Relaxed structures: SiC

Biaxial strain was applied to SiC in the (0001) plane. Positive strain is tensile. The atoms and the rest of the lattice relaxed, so that the only stress is the imposed one.

SiC (R3m), -1.5% biaxial strain in the (0001) plane, relaxed in r2SCAN (our DFT code):
{"group": "R3m", "cell": {"a": 3.032, "c": 83.324}, "sites": [["C", "3a", 0, 0, 0.0227], ["C", "3a", 0, 0, 0.0833], ["C", "3a", 0, 0, 0.144], ["C", "3a", 0, 0, 0.2651], ["C", "3a", 0, 0, 0.3258], ["C", "3a", 0, 0, 0.447], ["C", "3a", 0, 0, 0.5379], ["C", "3a", 0, 0, 0.6288], ["C", "3a", 0, 0, 0.7197], ["C", "3a", 0, 0, 0.8409], ["C", "3a", 0, 0, 0.9015], ["Si", "3a", 0, 0, 0.0001], ["Si", "3a", 0, 0, 0.0607], ["Si", "3a", 0, 0, 0.1213], ["Si", "3a", 0, 0, 0.2425], ["Si", "3a", 0, 0, 0.3031], ["Si", "3a", 0, 0, 0.4244], ["Si", "3a", 0, 0, 0.5153], ["Si", "3a", 0, 0, 0.6062], ["Si", "3a", 0, 0, 0.6971], ["Si", "3a", 0, 0, 0.8183], ["Si", "3a", 0, 0, 0.8789]]}

SiC (R3m), -1.5% biaxial strain in the (0001) plane, relaxed in SG4 (VASP):
{"group": "R3m", "cell": {"a": 3.025, "c": 83.175}, "sites": [["C", "3a", 0, 0, 0.0985], ["C", "3a", 0, 0, 0.1591], ["C", "3a", 0, 0, 0.2803], ["C", "3a", 0, 0, 0.3712], ["C", "3a", 0, 0, 0.4621], ["C", "3a", 0, 0, 0.553], ["C", "3a", 0, 0, 0.6743], ["C", "3a", 0, 0, 0.7349], ["C", "3a", 0, 0, 0.8561], ["C", "3a", 0, 0, 0.9167], ["C", "3a", 0, 0, 0.9773], ["Si", "3a", 0, 0, 0.1211], ["Si", "3a", 0, 0, 0.1817], ["Si", "3a", 0, 0, 0.3029], ["Si", "3a", 0, 0, 0.3938], ["Si", "3a", 0, 0, 0.4847], ["Si", "3a", 0, 0, 0.5756], ["Si", "3a", 0, 0, 0.6969], ["Si", "3a", 0, 0, 0.7575], ["Si", "3a", 0, 0, 0.8787], ["Si", "3a", 0, 0, 0.9393], ["Si", "3a", 0, 0, 0.9999]]}

SiC (R3m), +1.5% biaxial strain in the (0001) plane, relaxed in SG4 (VASP):
{"group": "R3m", "cell": {"a": 3.117, "c": 82.61}, "sites": [["C", "3a", 0, 0, 0.0228], ["C", "3a", 0, 0, 0.0834], ["C", "3a", 0, 0, 0.1441], ["C", "3a", 0, 0, 0.2652], ["C", "3a", 0, 0, 0.3259], ["C", "3a", 0, 0, 0.4472], ["C", "3a", 0, 0, 0.5381], ["C", "3a", 0, 0, 0.629], ["C", "3a", 0, 0, 0.7199], ["C", "3a", 0, 0, 0.841], ["C", "3a", 0, 0, 0.9016], ["Si", "3a", 0, 0, 0.0606], ["Si", "3a", 0, 0, 0.1212], ["Si", "3a", 0, 0, 0.2424], ["Si", "3a", 0, 0, 0.303], ["Si", "3a", 0, 0, 0.4242], ["Si", "3a", 0, 0, 0.5151], ["Si", "3a", 0, 0, 0.606], ["Si", "3a", 0, 0, 0.6969], ["Si", "3a", 0, 0, 0.8181], ["Si", "3a", 0, 0, 0.8788], ["Si", "3a", 0, 0, 0]]}

SiC (R3m), +3% biaxial strain in the (0001) plane, relaxed in SG4 (VASP):
{"group": "R3m", "cell": {"a": 3.163, "c": 82.354}, "sites": [["C", "3a", 0, 0, 0.0228], ["C", "3a", 0, 0, 0.0835], ["C", "3a", 0, 0, 0.1441], ["C", "3a", 0, 0, 0.2653], ["C", "3a", 0, 0, 0.3259], ["C", "3a", 0, 0, 0.4472], ["C", "3a", 0, 0, 0.5381], ["C", "3a", 0, 0, 0.629], ["C", "3a", 0, 0, 0.7199], ["C", "3a", 0, 0, 0.841], ["C", "3a", 0, 0, 0.9017], ["Si", "3a", 0, 0, 0.0605], ["Si", "3a", 0, 0, 0.1212], ["Si", "3a", 0, 0, 0.2423], ["Si", "3a", 0, 0, 0.303], ["Si", "3a", 0, 0, 0.4242], ["Si", "3a", 0, 0, 0.5151], ["Si", "3a", 0, 0, 0.606], ["Si", "3a", 0, 0, 0.6969], ["Si", "3a", 0, 0, 0.8181], ["Si", "3a", 0, 0, 0.8787], ["Si", "3a", 0, 0, 0.9999]]}

SiC (R3m), +3% biaxial strain in the (0001) plane, other dimensions held, relaxed in SG4 (VASP):
{"group": "R3m", "cell": {"a": 3.163, "c": 82.883}, "sites": [["C", "3a", 0, 0, 0.0228], ["C", "3a", 0, 0, 0.0834], ["C", "3a", 0, 0, 0.1441], ["C", "3a", 0, 0, 0.2653], ["C", "3a", 0, 0, 0.3259], ["C", "3a", 0, 0, 0.4472], ["C", "3a", 0, 0, 0.5381], ["C", "3a", 0, 0, 0.629], ["C", "3a", 0, 0, 0.7199], ["C", "3a", 0, 0, 0.841], ["C", "3a", 0, 0, 0.9017], ["Si", "3a", 0, 0, 0.0606], ["Si", "3a", 0, 0, 0.1212], ["Si", "3a", 0, 0, 0.2424], ["Si", "3a", 0, 0, 0.303], ["Si", "3a", 0, 0, 0.4242], ["Si", "3a", 0, 0, 0.5151], ["Si", "3a", 0, 0, 0.606], ["Si", "3a", 0, 0, 0.6969], ["Si", "3a", 0, 0, 0.8181], ["Si", "3a", 0, 0, 0.8788], ["Si", "3a", 0, 0, 0.9999]]}
